Relaxed structures: Au4Ag3Sn2

Films of Au4Ag3Sn2 were cut with (001), (100) or (110) faces. Each has the bulk's composition, and bare surfaces. Indices refer to the conventional cell of the ordered crystal (C2/m). The in-plane lattice was held at the bulk's, and all atoms relaxed.

Au4Ag3Sn2 (C2/m), relaxed in r2SCAN:
{"group": "C2/m", "cell": {"a": 8.96, "b": 4.357, "c": 8.861, "beta": 101.55}, "sites": [["Ag", "2a", 0, 0, 0], ["Ag", "4i", 0.1631, 0.5, 0.552], ["Au", "4i", 0.0072, 0, 0.3403], ["Au", "4i", 0.1619, 0.5, 0.8861], ["Sn", "4i", 0.1697, 0.5, 0.2188]]}

The (001) surface of Au4Ag3Sn2 (C2/m), 17.1 Å film, relaxed in r2SCAN:
18
Lattice="4.3564 0 0 -2.1782 4.4808 0 0 0 29.1975" pbc="T T F"
Ag 2.178 0.084 6.736
Au 2.178 2.92 7.375
Sn 0 1.295 8.085
Au 0 3.856 9.521
Ag 2.178 2.188 10.304
Au 0 0.552 11.051
Sn 0 3.346 12.275
Au 2.178 1.687 13.198
Ag 2.178 4.478 14.038
Ag 0 2.722 15.16
Au 2.178 1.033 15.999
Sn 2.178 3.854 16.923
Au 0 2.168 18.146
Ag 2.178 0.532 18.893
Au 2.178 3.345 19.677
Sn 0 1.424 21.112
Au 0 4.28 21.822
Ag 2.178 2.635 22.462

The (001) surface of Au4Ag3Sn2 (C2/m), 17.1 Å film, relaxed in PBEsol:
18
Lattice="4.2551 0 0 -2.1275 4.5013 0 0 0 29.1975" pbc="T T F"
Ag 2.128 0.411 6.805
Au 2.128 3.249 7.496
Sn 0 1.577 8.202
Au 0 4.159 9.564
Ag 2.128 2.432 10.349
Au 0 0.751 11.171
Sn 0 3.479 12.293
Au 2.128 1.748 13.208
Ag 0 0.013 14.093
Ag 0 2.719 15.104
Au 2.128 0.984 15.989
Sn 2.128 3.754 16.904
Au 0 1.981 18.027
Ag 2.128 0.3 18.849
Au 2.128 3.074 19.633
Sn 0 1.155 20.995
Au 0 3.984 21.701
Ag 2.128 2.321 22.392

The (100) surface of Au4Ag3Sn2 (C2/m), 8.7 Å film, relaxed in r2SCAN:
18
Lattice="8.8609 0 0 0 4.3564 0 0 0 20.3372" pbc="T T F"
Sn 5.403 0 6.659
Ag 2.394 0 6.802
Au 8.298 0 6.925
Au 0.977 2.178 7.721
Au 3.973 2.178 7.672
Ag 6.88 2.178 7.877
Ag 3.509 0 9.532
Sn 0.571 0 9.606
Au 6.423 0 9.641
Sn 5.063 2.178 10.731
Au 8.072 2.178 10.696
Ag 2.125 2.178 10.806
Ag 7.615 0 12.46
Au 4.657 0 12.617
Au 1.66 0 12.666
Au 6.197 2.178 13.413
Ag 3.239 2.178 13.535
Sn 0.231 2.178 13.678

The (110) surface of Au4Ag3Sn2 (C2/m), 7.7 Å film, relaxed in r2SCAN:
18
Lattice="8.8609 0.1591 0 -0.9879 4.8836 0 0 0 19.4038" pbc="T T F"
Sn 1.324 0.601 6.491
Ag 4.496 0.401 6.626
Au 7.351 0.359 6.778
Au 1.954 3.127 7.53
Au 4.861 2.998 7.569
Ag 7.899 3.024 7.592
Au 0.261 0.667 9.145
Ag 3.131 0.847 9.115
Sn 6.04 1.019 9.218
Sn 0.744 3.276 10.186
Ag 3.653 3.448 10.288
Au 6.523 3.629 10.259
Au 1.924 1.297 11.835
Ag 7.746 1.43 11.812
Au 4.83 1.168 11.873
Au -0.566 3.936 12.626
Ag 2.288 3.894 12.778
Sn 5.46 3.694 12.912

The (110) surface of Au4Ag3Sn2 (C2/m), 7.7 Å film, relaxed in PBEsol:
18
Lattice="8.803 0 0 -1.0688 4.8627 0 0 0 19.4038" pbc="T T F"
Sn 1.362 0.495 6.532
Ag 4.498 0.266 6.685
Au 7.337 0.183 6.804
Ag 7.774 2.85 7.636
Au 1.865 3.02 7.602
Au 4.75 2.851 7.673
Ag 3.112 0.781 9.11
Au 0.241 0.71 9.169
Sn 6.023 0.827 9.192
Sn 0.642 3.313 10.212
Au 6.425 3.43 10.235
Ag 3.554 3.36 10.294
Au 1.915 1.289 11.731
Au 4.8 1.121 11.802
Ag 7.694 1.29 11.767
Au -0.672 3.958 12.6
Ag 2.168 3.875 12.719
Sn 5.303 3.645 12.872
